Crystal record: Ag2CdTiS2Se2 (Fmm2)

Ag2CdTiS2Se2 was modelled from Ag2CdSnS2Se2 (Fmm2) by replacing Sn by Ti.

Our DFT code relaxed the cell in r2SCAN, with our DFT code's soft PAW datasets, plane waves to 500 eV, Gaussian smearing of 0.1 eV. A copy was also relaxed with the hybrid HSE06 (our DFT code) and PBEsol (our DFT code).

Computing times, on virtual CPUs of a shared AMD EPYC server
Method | k-points | One run
r2SCAN (our DFT code) | 7×7×7 | 3.4 min on 1 CPU
PBEsol (our DFT code) | 7×7×7 | 2 min on 1 CPU
revTPSS (VASP) | 7×7×7 | not given
HSE06 (our DFT code) | 7×7×7 | 3.1 min on 12 CPUs
One run is the wall time to compute the 8-atom cell from scratch, at fixed geometry with those k-points, plus any analysis of its bands, orbitals and charges, which differs between methods.

The formation energy's elemental references include the S8 molecule.

The crystal is orthorhombic (Fmm2). Its primitive cell in fractional coordinates:
a, b, c = 7.206, 7.141, 5.822 Å; α, β, γ = 66.64°, 65.48°, 47.88°
S 0.6105 0.1476 0.3895
S 0.1476 0.6105 0.8524
Se 0.3736 0.9153 0.0847
Se 0.9153 0.3736 0.6264
Ag 0.4988 0.4988 0.0012
Ag 0.9988 0.9988 0.5012
Cd 0.7626 0.7626 0.2374
Ti 0.2684 0.2684 0.7316

Ti has 2 S at 2.29 and 2 Se at 2.40 Å; Cd has 2 S at 2.57 and 2 Se at 2.65 Å; Ag has 2 S at 2.52 and 2 Se at 2.66 Å.

Property | r2SCAN | HSE06 | PBEsol
Band gap (eV) | 0.80 | 1.46 | 0.46
Formation energy (eV/atom) | −0.737 | −0.728 | −0.565
Volume per atom (Å³) | 24.88 | 25.16 | 23.95
Harmonic-mean electron mass (m_e) | 0.963 | 0.901 | n/a
Harmonic-mean hole mass (m_e) | 0.91 | 0.86 | n/a

In r2SCAN the gap is indirect; the valence edge is mainly Se p and Ag d; the conduction edge is mainly Ti d.

At 0 K, r2SCAN finds no imaginary vibration at the zone centre.